Relaxed structures: TiTaCoAl3

Films of TiTaCoAl3 with (010) faces were cut to different thicknesses. Each has the bulk's composition, and bare surfaces. Indices refer to the conventional cell of the ordered crystal (Amm2). The in-plane lattice was held at the bulk's, and all atoms relaxed.

TiTaCoAl3 (Amm2), relaxed in r2SCAN (VASP):
{"group": "Amm2", "cell": {"a": 3.948, "b": 3.682, "c": 12.142}, "sites": [["Al", "2a", 0, 0, 0.4915], ["Al", "2b", 0.5, 0, 0.6848], ["Al", "2b", 0.5, 0, 0.9896], ["Co", "2b", 0.5, 0, 0.3412], ["Ta", "2a", 0, 0, 0.1576], ["Ti", "2a", 0, 0, 0.8353]]}

TiTaCoAl3 (Amm2), relaxed in PBEsol (Quantum ESPRESSO):
{"group": "Amm2", "cell": {"a": 3.935, "b": 3.671, "c": 12.077}, "sites": [["Al", "2a", 0, 0, 0.4909], ["Al", "2b", 0.5, 0, 0.6855], ["Al", "2b", 0.5, 0, 0.9894], ["Co", "2b", 0.5, 0, 0.3407], ["Ta", "2a", 0, 0, 0.1585], ["Ti", "2a", 0, 0, 0.835]]}

The (010) surface of TiTaCoAl3 (Amm2), 3.7 Å film, relaxed in r2SCAN (VASP):
12
Lattice="12.1422 0 0 0 3.9473 0 0 0 14.8361" pbc="T T F"
Ti 3.963 0 5.794
Al 1.829 1.974 6.168
Al 6.436 1.974 6.339
Al 11.639 0 6.942
Ta 8.414 0 7.036
Co 4.145 1.974 7.09
Co 10.216 1.974 7.746
Ta 2.343 0 7.8
Al 5.568 0 7.894
Al 0.365 1.974 8.497
Al 7.9 1.974 8.668
Ti 10.034 0 9.042

The (010) surface of TiTaCoAl3 (Amm2), 3.7 Å film, relaxed in PBEsol (Quantum ESPRESSO):
12
Lattice="12.0768 0 0 0 3.9346 0 0 0 14.8361" pbc="T T F"
Ti 3.946 0 5.817
Al 1.811 1.967 6.154
Al 6.396 1.967 6.331
Al 11.58 0 6.911
Ta 8.392 0 7.032
Co 4.107 1.967 7.129
Co 10.145 1.967 7.707
Ta 2.354 0 7.804
Al 5.541 0 7.925
Al 0.357 1.967 8.505
Al 7.849 1.967 8.683
Ti 9.984 0 9.019

The (010) surface of TiTaCoAl3 (Amm2), 5.5 Å film, relaxed in r2SCAN (VASP):
18
Lattice="12.1422 0 0 0 3.9473 0 0 0 16.6722" pbc="T T F"
Al 11.793 0 6.343
Ta 8.289 0 6.448
Al 2.073 1.974 6.488
Al 6.181 1.974 6.459
Ti 4.035 0 6.738
Co 10.025 1.974 6.691
Ta 1.848 0 8.336
Al 6.195 0 8.336
Ti 10.135 0 8.336
Co 4.276 1.974 8.336
Al 8.222 1.974 8.336
Al 12.025 1.974 8.336
Ti 4.035 0 9.934
Co 10.025 1.974 9.982
Ta 8.289 0 10.224
Al 2.073 1.974 10.184
Al 6.181 1.974 10.213
Al 11.793 0 10.33

The (010) surface of TiTaCoAl3 (Amm2), 5.5 Å film, relaxed in PBEsol (Quantum ESPRESSO):
18
Lattice="12.0768 0 0 0 3.9346 0 0 0 16.6722" pbc="T T F"
Al 11.701 0 6.318
Ta 8.282 0 6.448
Al 6.147 1.967 6.444
Al 2.048 1.967 6.476
Co 9.972 1.967 6.672
Ti 4.013 0 6.777
Ta 1.838 0 8.336
Al 6.181 0 8.336
Ti 10.087 0 8.336
Co 4.233 1.967 8.336
Al 8.191 1.967 8.336
Al 11.949 1.967 8.336
Ti 4.013 0 9.896
Co 9.972 1.967 10
Ta 8.282 0 10.224
Al 2.048 1.967 10.196
Al 6.147 1.967 10.228
Al 11.701 0 10.354

The (010) surface of TiTaCoAl3 (Amm2), 7.3 Å film, relaxed in r2SCAN (VASP):
24
Lattice="12.1422 0 0 0 3.9473 0 0 0 18.5084" pbc="T T F"
Al 2.342 1.974 6.276
Al 11.381 0 6.412
Ti 4.181 0 6.527
Al 6.287 1.974 6.476
Ta 8.34 0 6.681
Co 9.948 1.974 7.048
Ta 1.839 0 8.029
Co 4.191 1.974 8.217
Al 12.036 1.974 8.165
Al 6.168 0 8.32
Al 8.166 1.974 8.606
Ti 10.116 0 8.725
Ti 4.045 0 9.784
Al 2.095 1.974 9.902
Al 0.097 0 10.189
Al 5.964 1.974 10.343
Co 10.262 1.974 10.292
Ta 7.91 0 10.479
Co 3.877 1.974 11.46
Ta 2.269 0 11.828
Ti 10.253 0 11.981
Al 0.216 1.974 12.032
Al 5.31 0 12.096
Al 8.414 1.974 12.232

The (010) surface of TiTaCoAl3 (Amm2), 7.3 Å film, relaxed in PBEsol (Quantum ESPRESSO):
24
Lattice="12.0768 0 0 0 3.9346 0 0 0 18.5084" pbc="T T F"
Al 2.084 1.967 6.301
Al 11.397 0 6.388
Al 6.315 1.967 6.384
Ti 4.059 0 6.542
Ta 8.41 0 6.639
Co 9.922 1.967 6.871
Co 4.139 1.967 8.02
Ta 1.813 0 8.109
Al 6.15 0 8.218
Al 11.923 1.967 8.263
Al 8.22 1.967 8.562
Ti 10.105 0 8.755
Ti 4.066 0 9.753
Al 2.181 1.967 9.947
Al 5.885 1.967 10.245
Al 0.112 0 10.29
Ta 7.851 0 10.4
Co 10.177 1.967 10.489
Co 3.884 1.967 11.637
Ta 2.371 0 11.869
Ti 10.097 0 11.967
Al 5.359 0 12.12
Al 0.277 1.967 12.124
Al 8.123 1.967 12.207
